Computed properties of NbVB2 (Pmc21)

NbVB2 was derived from NbWB2 (Pmc21) by replacing W by V.

How was it computed?
r2SCAN: meta-GGA DFT, gave the structure
HSE06: hybrid DFT, relaxed for itself
PBEsol: plane-wave DFT, relaxed for itself

Computing times, on virtual CPUs of a shared AMD EPYC server
Method | k-points | One run
r2SCAN | 12×8×6 | 70 s on 1 CPU
PBEsol | 12×8×6 | 52 s on 1 CPU
r2SCAN+SOC | 12×8×6 | 2.4 min on 1 CPU
HSE06 | 10×7×5 | 55 s on 4 CPUs
HISS | 10×7×5 | 52 s on 4 CPUs
One run is the wall time to compute the 8-atom cell from scratch, at fixed geometry with those k-points, plus any analysis of its bands, orbitals and charges, which differs between methods.

The resistivity is only the part that phonons cause in a perfect, ordered crystal, by the Boltzmann equation with harmonic phonons and no thermal expansion. In tests, half of 74 compounds measured 1.1 to 2 times r2SCAN's value, or 1.2 to 2.1 times PBEsol's, in part from their defects. A quarter measured more, carbides often several times as much, and a few about a third less than was computed. The mean over directions is the inverse of the mean conductivity, and is near a polycrystal's value. HSE06 tends to make a metal's bands too wide and its moments too large, so a GGA is often nearer to measurement.

What does the calculation predict?
Property | Method and value
Formation energy (eV/atom) | r2SCAN gives −0.829, HSE06 gives −0.911, PBEsol gives −0.823
Volume per atom (Å³) | r2SCAN gives 10.29, HSE06 gives 10.14, PBEsol gives 10.13
Resistivity from phonons at 300 K (mean over directions), in μΩ cm | r2SCAN gives 14.9, PBEsol gives 13.6
Bulk modulus (GPa) | PBEsol gives 279

It has no band gap in r2SCAN, and the states at the Fermi level are mainly V d and Nb d. It has none in HSE06 or HISS either.

What is known of its stability?
At 0 K, r2SCAN finds no imaginary vibration in a supercell of 192 atoms.

Where are the atoms?
The crystal is orthorhombic (Pmc21). Its primitive cell in POSCAR format:
NbVB2
1.0
3.0712 0 0
0 4.5255 0
0 0 5.9232
B Nb V
4 2 2
Direct
0 0.366 0.6401
0 0.634 0.1401
0.5 0.1652 0.7034
0.5 0.8348 0.2034
0 0.1283 0.0025
0 0.8717 0.5025
0.5 0.3738 0.351
0.5 0.6262 0.851